Relaxed structures: YScGe2

In YScGe2, every Ge atom was replaced by Si, Ga or Sn. Each began in the structure of YScGe2, and the atoms and the lattice relaxed within its symmetry.

YScGe2 (Amm2), relaxed in LDA (GPAW):
{"group": "Amm2", "cell": {"a": 3.795, "b": 4.08, "c": 10.224}, "sites": [["Ge", "2a", 0, 0, 0.5877], ["Ge", "2b", 0.5, 0, 0.4142], ["Sc", "2b", 0.5, 0, 0.1367], ["Y", "2a", 0, 0, 0.8615]]}

YScGe2 (Amm2), relaxed in r2SCAN+SOC (our DFT code):
{"group": "Amm2", "cell": {"a": 3.865, "b": 4.163, "c": 10.429}, "sites": [["Ge", "2a", 0, 0, 0.5875], ["Ge", "2b", 0.5, 0, 0.4145], ["Sc", "2b", 0.5, 0, 0.1367], ["Y", "2a", 0, 0, 0.8614]]}

YScGe2 (Amm2), relaxed in MS-B86bl (VASP):
{"group": "Amm2", "cell": {"a": 3.859, "b": 4.178, "c": 10.456}, "sites": [["Ge", "2a", 0, 0, 0.5871], ["Ge", "2b", 0.5, 0, 0.4152], ["Sc", "2b", 0.5, 0, 0.137], ["Y", "2a", 0, 0, 0.8608]]}

YScGe2 (Amm2), relaxed in HSE06 (our DFT code):
{"group": "Amm2", "cell": {"a": 3.853, "b": 4.164, "c": 10.42}, "sites": [["Ge", "2a", 0, 0, 0.4146], ["Ge", "2b", 0.5, 0, 0.5869], ["Sc", "2a", 0, 0, 0.1372], ["Y", "2b", 0.5, 0, 0.8612]]}

YScSi2 (Amm2), relaxed in r2SCAN (our DFT code):
{"group": "Amm2", "cell": {"a": 3.754, "b": 4.151, "c": 10.259}, "sites": [["Sc", "2b", 0.5, 0, 0.138], ["Si", "2a", 0, 0, 0.5791], ["Si", "2b", 0.5, 0, 0.4244], ["Y", "2a", 0, 0, 0.8585]]}

YScSi2 (Amm2), relaxed in PBEsol (our DFT code):
{"group": "Amm2", "cell": {"a": 3.725, "b": 4.104, "c": 10.167}, "sites": [["Sc", "2b", 0.5, 0, 0.1382], ["Si", "2a", 0, 0, 0.5796], ["Si", "2b", 0.5, 0, 0.4234], ["Y", "2a", 0, 0, 0.8587]]}

YScSi2 (Amm2), relaxed in r2SCAN+SOC (our DFT code):
{"group": "Amm2", "cell": {"a": 3.754, "b": 4.151, "c": 10.258}, "sites": [["Sc", "2a", 0, 0, 0.138], ["Si", "2a", 0, 0, 0.4243], ["Si", "2b", 0.5, 0, 0.5792], ["Y", "2b", 0.5, 0, 0.8586]]}

YScSi2 (Amm2), relaxed in MS-B86bl (VASP):
{"group": "Amm2", "cell": {"a": 3.757, "b": 4.172, "c": 10.285}, "sites": [["Sc", "2a", 0, 0, 0.1388], ["Si", "2a", 0, 0, 0.4241], ["Si", "2b", 0.5, 0, 0.5786], ["Y", "2b", 0.5, 0, 0.8585]]}

YScSi2 (Amm2), relaxed in HSE06 (our DFT code):
{"group": "Amm2", "cell": {"a": 3.736, "b": 4.143, "c": 10.242}, "sites": [["Sc", "2a", 0, 0, 0.1383], ["Si", "2a", 0, 0, 0.4238], ["Si", "2b", 0.5, 0, 0.5792], ["Y", "2b", 0.5, 0, 0.8587]]}

YScSi2 (Amm2), relaxed in LDA (SIESTA):
{"group": "Amm2", "cell": {"a": 3.698, "b": 4.071, "c": 10.088}, "sites": [["Sc", "2b", 0.5, 0, 0.1384], ["Si", "2a", 0, 0, 0.5801], ["Si", "2b", 0.5, 0, 0.4228], ["Y", "2a", 0, 0, 0.8586]]}

YScGa2 (Amm2), relaxed in PBEsol (our DFT code):
{"group": "Amm2", "cell": {"a": 3.937, "b": 4.132, "c": 10.491}, "sites": [["Ga", "2a", 0, 0, 0.4254], ["Ga", "2b", 0.5, 0, 0.58], ["Sc", "2a", 0, 0, 0.1365], ["Y", "2b", 0.5, 0, 0.8582]]}

YScGa2 (Amm2), relaxed in r2SCAN+SOC (our DFT code):
{"group": "Amm2", "cell": {"a": 3.978, "b": 4.193, "c": 10.539}, "sites": [["Ga", "2a", 0, 0, 0.4263], ["Ga", "2b", 0.5, 0, 0.5795], ["Sc", "2a", 0, 0, 0.1347], ["Y", "2b", 0.5, 0, 0.8595]]}

YScGa2 (Amm2), relaxed in MS-B86bl (VASP):
{"group": "Amm2", "cell": {"a": 3.985, "b": 4.193, "c": 10.642}, "sites": [["Ga", "2a", 0, 0, 0.4269], ["Ga", "2b", 0.5, 0, 0.5793], ["Sc", "2a", 0, 0, 0.1361], ["Y", "2b", 0.5, 0, 0.8577]]}

YScGa2 (Amm2), relaxed in HSE06 (our DFT code):
{"group": "Amm2", "cell": {"a": 3.991, "b": 4.21, "c": 10.541}, "sites": [["Ga", "2a", 0, 0, 0.4265], ["Ga", "2b", 0.5, 0, 0.5793], ["Sc", "2a", 0, 0, 0.1345], ["Y", "2b", 0.5, 0, 0.8597]]}

YScGa2 (Amm2), relaxed in LDA (SIESTA):
{"group": "Amm2", "cell": {"a": 3.897, "b": 4.088, "c": 10.386}, "sites": [["Ga", "2a", 0, 0, 0.4246], ["Ga", "2b", 0.5, 0, 0.5806], ["Sc", "2a", 0, 0, 0.1368], ["Y", "2b", 0.5, 0, 0.858]]}

YScSn2 (Amm2), relaxed in PBEsol (our DFT code):
{"group": "Amm2", "cell": {"a": 4.168, "b": 4.344, "c": 11.009}, "sites": [["Sc", "2a", 0, 0, 0.1325], ["Sn", "2a", 0, 0, 0.4045], ["Sn", "2b", 0.5, 0, 0.5957], ["Y", "2b", 0.5, 0, 0.8673]]}

YScSn2 (Amm2), relaxed in LDA (GPAW):
{"group": "Amm2", "cell": {"a": 4.123, "b": 4.291, "c": 10.877}, "sites": [["Sc", "2b", 0.5, 0, 0.1324], ["Sn", "2a", 0, 0, 0.5959], ["Sn", "2b", 0.5, 0, 0.4044], ["Y", "2a", 0, 0, 0.8674]]}

YScSn2 (Amm2), relaxed in r2SCAN+SOC (our DFT code):
{"group": "Amm2", "cell": {"a": 4.215, "b": 4.385, "c": 11.138}, "sites": [["Sc", "2a", 0, 0, 0.1325], ["Sn", "2a", 0, 0, 0.4044], ["Sn", "2b", 0.5, 0, 0.5959], ["Y", "2b", 0.5, 0, 0.8672]]}

YScSn2 (Amm2), relaxed in MS-B86bl (VASP):
{"group": "Amm2", "cell": {"a": 4.217, "b": 4.385, "c": 11.157}, "sites": [["Sc", "2b", 0.5, 0, 0.1332], ["Sn", "2a", 0, 0, 0.5953], ["Sn", "2b", 0.5, 0, 0.405], ["Y", "2a", 0, 0, 0.8665]]}

YScSn2 (Amm2), relaxed in HSE06 (our DFT code):
{"group": "Amm2", "cell": {"a": 4.206, "b": 4.375, "c": 11.124}, "sites": [["Sc", "2a", 0, 0, 0.1329], ["Sn", "2a", 0, 0, 0.4047], ["Sn", "2b", 0.5, 0, 0.5955], ["Y", "2b", 0.5, 0, 0.8669]]}

YScSi2 (Amm2), held on the lattice of YScGe2, relaxed in r2SCAN (our DFT code):
{"group": "Amm2", "cell": {"a": 3.868, "b": 4.16, "c": 10.428}, "sites": [["Sc", "2b", 0.5, 0, 0.137], ["Si", "2a", 0, 0, 0.5791], ["Si", "2b", 0.5, 0, 0.425], ["Y", "2a", 0, 0, 0.8588]]}

YScSi2 (Amm2), held on the lattice of YScGe2, relaxed in PBEsol (our DFT code):
{"group": "Amm2", "cell": {"a": 3.828, "b": 4.125, "c": 10.328}, "sites": [["Sc", "2b", 0.5, 0, 0.1374], ["Si", "2a", 0, 0, 0.5795], ["Si", "2b", 0.5, 0, 0.4241], ["Y", "2a", 0, 0, 0.859]]}

YScSi2 (Amm2), held on the lattice of YScGe2, relaxed in r2SCAN+SOC (our DFT code):
{"group": "Amm2", "cell": {"a": 3.865, "b": 4.164, "c": 10.429}, "sites": [["Sc", "2a", 0, 0, 0.137], ["Si", "2a", 0, 0, 0.425], ["Si", "2b", 0.5, 0, 0.5792], ["Y", "2b", 0.5, 0, 0.8589]]}

YScSi2 (Amm2), held on the lattice of YScGe2, relaxed in MS-B86bl (VASP):
{"group": "Amm2", "cell": {"a": 3.859, "b": 4.178, "c": 10.456}, "sites": [["Sc", "2b", 0.5, 0, 0.1384], ["Si", "2a", 0, 0, 0.5783], ["Si", "2b", 0.5, 0, 0.4248], ["Y", "2a", 0, 0, 0.8586]]}

YScSi2 (Amm2), held on the lattice of YScGe2, relaxed in HSE06 (our DFT code):
{"group": "Amm2", "cell": {"a": 3.853, "b": 4.164, "c": 10.418}, "sites": [["Sc", "2a", 0, 0, 0.1376], ["Si", "2a", 0, 0, 0.4242], ["Si", "2b", 0.5, 0, 0.5792], ["Y", "2b", 0.5, 0, 0.859]]}

YScSi2 (Amm2), held on the lattice of YScGe2, relaxed in LDA (SIESTA):
{"group": "Amm2", "cell": {"a": 3.811, "b": 4.084, "c": 10.253}, "sites": [["Sc", "2b", 0.5, 0, 0.1377], ["Si", "2a", 0, 0, 0.58], ["Si", "2b", 0.5, 0, 0.4235], ["Y", "2a", 0, 0, 0.8589]]}
